Relaxed structures: SnO2

Sheets with different numbers of (0001) layers were taken from layered SnO2, stacked as in the bulk. Each sheet stands free in vacuum, and its atoms and in-plane lattice relaxed.

A sheet of SnO2 (P-3m1), 1 layer, relaxed in PBE+D3(BJ) (Quantum ESPRESSO):
3
Lattice="3.2227 0 0 -1.6114 2.791 0 0 0 15.0231" pbc="T T F"
O 1.611 0.93 6.494
Sn 0 0 7.512
O 0 1.861 8.529

A sheet of SnO2 (P-3m1), 2 layers, relaxed in PBE+D3(BJ) (Quantum ESPRESSO):
6
Lattice="3.2232 0 0 -1.6116 2.7914 0 0 0 19.5871" pbc="T T F"
O 1.612 0.93 6.468
Sn 0 0 7.485
O 0 1.861 8.499
O 1.612 0.93 11.089
Sn 0 0 12.102
O 0 1.861 13.119

A sheet of SnO2 (P-3m1), 3 layers, relaxed in PBE+D3(BJ) (Quantum ESPRESSO):
9
Lattice="3.2235 0 0 -1.6117 2.7916 0 0 0 24.1512" pbc="T T F"
O 1.612 0.931 6.459
Sn 0 0 7.476
O 0 1.861 8.489
O 1.612 0.931 11.063
Sn 0 0 12.076
O 0 1.861 13.088
O 1.612 0.931 15.662
Sn 0 0 16.675
O 0 1.861 17.692
